Triclinic CaMg5W2O12 from first principles

This crystal was derived from Ca3WO6 (P21/c) by replacing 83.3% of the Ca by Mg in an ordered pattern.

Structure relaxed by r2SCAN in the program VASP. Also run on that structure: the hybrid HSE06@PBE (GPAW). Relaxed separately: PBEsol (VASP).

Computing times, on virtual CPUs of a shared Intel Xeon server
Method | k-points | One run
r2SCAN (VASP) | 5×4×3 | not given
PBEsol (VASP) | 5×4×3 | not given
SCAN (VASP) | 5×4×3 | not given
HSE06@PBE (GPAW) | 3×2×2 | 4.4 min on 6 CPUs
One run is the wall time to compute the 20-atom cell from scratch, at fixed geometry with those k-points, plus any analysis of its bands, orbitals and charges, which differs between methods.

Spin-orbit coupling is left out of the properties listed below, though the crystal holds W.

The crystal is triclinic, P-1 (No. 2), with a = 5.227 Å, b = 5.366 Å, c = 7.778 Å, α = 92.9°, β = 90.5°, γ = 91.6°. Its sites are O 2i (0.867, 0.401, 0.231), 2i (0.121, 0.812, 0.100), 2i (0.180, 0.822, 0.459), 2i (0.315, 0.362, 0.059), 2i (0.335, 0.291, 0.414), 2i (0.379, 0.104, 0.724); Mg 1g (0, 1/2, 1/2), 2i (0.995, 0.048, 0.285), 2i (0.512, 0.527, 0.249); Ca 1d (1/2, 0, 0); W 1c (0, 1/2, 0), 1f (1/2, 0, 1/2). Ca has 6 O at 2.22 to 2.35 Å; W has 6 O at 1.88 to 2.02 Å.

Method | Band gap (eV) | Formation energy (eV/atom) | Volume per atom (Å³) | Harmonic-mean hole mass (m_e)
r2SCAN | 3.08 | −2.775 | 10.89 | 2.59
HSE06@PBE | 4.55 | n/a | n/a | n/a
PBEsol | 2.75 | −2.608 | 10.86 | n/a

In r2SCAN the gap is indirect; the valence edge is mainly O p; the conduction edge is mainly W d.

At 0 K, the machine-learned potential MACE-MPA-0 finds it unstable, with imaginary vibration in a supercell of 80 atoms (down to 35i cm⁻¹). Its r2SCAN energy of mixing from Ca3WO6 and Mg3WO6 in the P21/c structure is +39 meV/atom.